Relaxed structures from a DFT study of C on Li's site in LiTaO3 (R3c)

They can include metastable forms and reference structures, such as a clean host or a free molecule. Learned potentials proposed many of the starting structures, and made any amorphous part.

A periodic cell (CLi15O48Ta16, charge +1), relaxed in DD-RSH-CAM:
80
Lattice="5.1374 -8.8982 0 -5.1374 -8.8982 0 -5.1374 -2.9661 -9.201" pbc="T T T"
Li -2.598 -7.469 -9.168
Ta -5.149 -14.829 -8.49
Ta -2.566 -10.402 -8.489
Ta -5.167 -5.952 -8.483
Ta -7.647 -10.195 -8.37
O -6.726 -11.642 -7.551
O -4.101 -16.116 -7.537
O -6.767 -15.075 -7.517
O -1.635 -15.043 -7.483
O -4.546 -13.294 -7.537
O -1.607 -11.652 -7.451
O -4.215 -10.61 -7.513
O -1.973 -8.859 -7.518
O -4.125 -7.241 -7.537
O -4.521 -4.441 -7.507
O -4.124 -19.447 -7.437
O -6.968 -8.791 -7.448
Li -2.583 -13.314 -6.992
Li -5.03 -8.899 -6.852
Li -0.029 -8.883 -6.881
Li -2.568 -4.459 -6.887
Ta -2.576 -16.298 -6.153
Ta -5.153 -11.853 -6.205
Ta -0.023 -11.881 -6.214
Ta -2.584 -7.411 -6.204
O -6.181 -13.158 -5.259
O -3.597 -17.587 -5.216
O -3.277 -14.792 -5.219
O -1.049 -13.169 -5.25
O -3.541 -12.094 -5.205
O -5.758 -10.333 -5.216
O -0.625 -10.348 -5.22
O -3.622 -8.706 -5.241
O -0.976 -7.669 -5.203
O -6.116 -7.616 -5.154
O -3.199 -5.895 -5.237
O -3.539 -3.211 -5.226
Li -2.599 -10.372 -4.911
Li 0.004 -14.804 -4.608
Li 2.543 -10.402 -4.591
Li -0.117 -5.961 -4.583
Ta -2.628 -13.455 -3.968
Ta -5.138 -8.906 -3.875
Ta -0.031 -8.923 -3.883
Ta -2.583 -4.437 -3.922
O -1.558 -14.65 -2.974
O -1.829 -11.928 -2.952
O -1.551 -5.736 -2.964
O -1.989 -2.919 -2.96
O -1.62 -18.036 -2.899
O -4.188 -13.582 -2.889
O 0.942 -13.606 -2.933
O -4.099 -10.213 -2.918
O 1.001 -10.2 -2.932
O -1.657 -9.149 -2.868
O -4.509 -7.404 -2.88
O 0.576 -7.396 -2.913
Li -2.53 -7.357 -2.467
Li 0.158 -11.931 -2.302
Li 2.563 -7.418 -2.261
Li -0.075 -2.982 -2.278
Ta -2.476 -10.665 -1.802
Ta -0.024 -14.813 -1.6
Ta 2.563 -10.376 -1.598
Ta -0.039 -5.953 -1.582
O -1.163 -15.972 -0.675
O -0.613 -13.267 -0.653
O -3.589 -11.687 -0.657
O 1.495 -11.662 -0.654
O -1.141 -7.264 -0.655
O -0.998 -1.906 -0.67
O -1.019 -10.583 -0.599
O -3.507 -8.945 -0.573
O 1.961 -8.87 -0.608
O -3.557 -6.195 -0.56
O 1.531 -6.19 -0.585
O -0.656 -4.467 -0.589
C -4.595 -8.922 -0.207
Li 2.524 -13.245 -0.079
Li -0.057 -8.899 -0.022

A periodic cell (CLi15O48Ta16, charge +2, net moment 1 μB), relaxed in DD-RSH-CAM:
80
Lattice="5.1374 -8.8982 0 -5.1374 -8.8982 0 -5.1374 -2.9661 -9.201" pbc="T T T"
Ta -5.136 -14.829 -8.48
Ta -2.601 -10.459 -8.403
Ta -7.756 -10.314 -8.403
Ta -5.052 -5.924 -8.407
O -1.609 -15.03 -7.554
O -1.932 -8.88 -7.557
O -4.101 -16.097 -7.509
O -6.753 -15.086 -7.514
O -4.55 -13.293 -7.515
O -6.724 -11.673 -7.547
O -4.187 -10.608 -7.483
O -7.093 -8.861 -7.484
O -4.127 -7.218 -7.481
O -4.173 -19.459 -7.372
O -1.607 -11.68 -7.369
O -4.488 -4.444 -7.377
Li -5.135 -17.776 -6.892
Li -7.683 -13.362 -6.9
Li -2.588 -13.363 -6.899
Li -5.137 -8.902 -6.788
Ta -2.571 -16.303 -6.168
Ta -5.143 -11.878 -6.166
Ta -2.551 -7.419 -6.169
Ta 0.003 -11.868 -6.139
O -3.597 -17.554 -5.183
O -3.173 -14.777 -5.191
O -6.157 -13.158 -5.188
O -3.543 -12.133 -5.18
O -5.744 -10.333 -5.24
O -3.579 -8.706 -5.236
O -0.936 -7.652 -5.185
O -6.076 -7.644 -5.235
O -3.123 -5.896 -5.188
O -0.986 -13.163 -5.114
O -0.625 -10.349 -5.119
O -3.514 -3.171 -5.111
Li -2.626 -10.415 -4.701
Li -7.697 -10.313 -4.699
Li -5.074 -5.974 -4.696
Li 0.004 -5.936 -4.505
Ta -2.56 -13.418 -3.875
Ta -5.135 -8.9 -3.863
Ta -0.063 -8.874 -3.875
Ta -2.512 -4.409 -3.876
O -1.686 -18.015 -3.001
O -4.098 -10.247 -2.997
O -4.482 -7.322 -3.003
O -4.17 -13.618 -2.879
O 0.972 -13.577 -2.854
O -1.961 -11.846 -2.857
O 1 -10.166 -2.85
O 0.567 -7.366 -2.882
O -1.531 -5.698 -2.873
O -1.574 -14.685 -2.817
O -1.652 -9.085 -2.819
O -1.903 -2.916 -2.824
Li -5.092 -11.955 -2.376
Li 2.473 -7.416 -2.379
Li -2.516 -7.334 -2.385
Li 0.003 -11.87 -2.313
Ta 0.102 -14.802 -1.665
Ta -2.588 -10.487 -1.668
Ta 2.498 -10.313 -1.667
Ta 0.003 -5.934 -1.515
C -5.132 -8.898 -0.869
O -0.619 -16.61 -0.674
O -3.794 -8.95 -0.674
O -0.711 -1.133 -0.676
O -0.571 -13.37 -0.596
O -3.61 -11.679 -0.602
O 1.6 -11.604 -0.591
O -1.017 -10.605 -0.59
O 1.979 -8.817 -0.61
O -1.077 -7.233 -0.602
O -3.488 -6.19 -0.601
O 1.67 -6.213 -0.6
O -0.584 -4.337 -0.611
Li -2.52 -13.422 -0.001
Li -0.081 -8.899 -0.001
Li -2.52 -4.374 -0.001
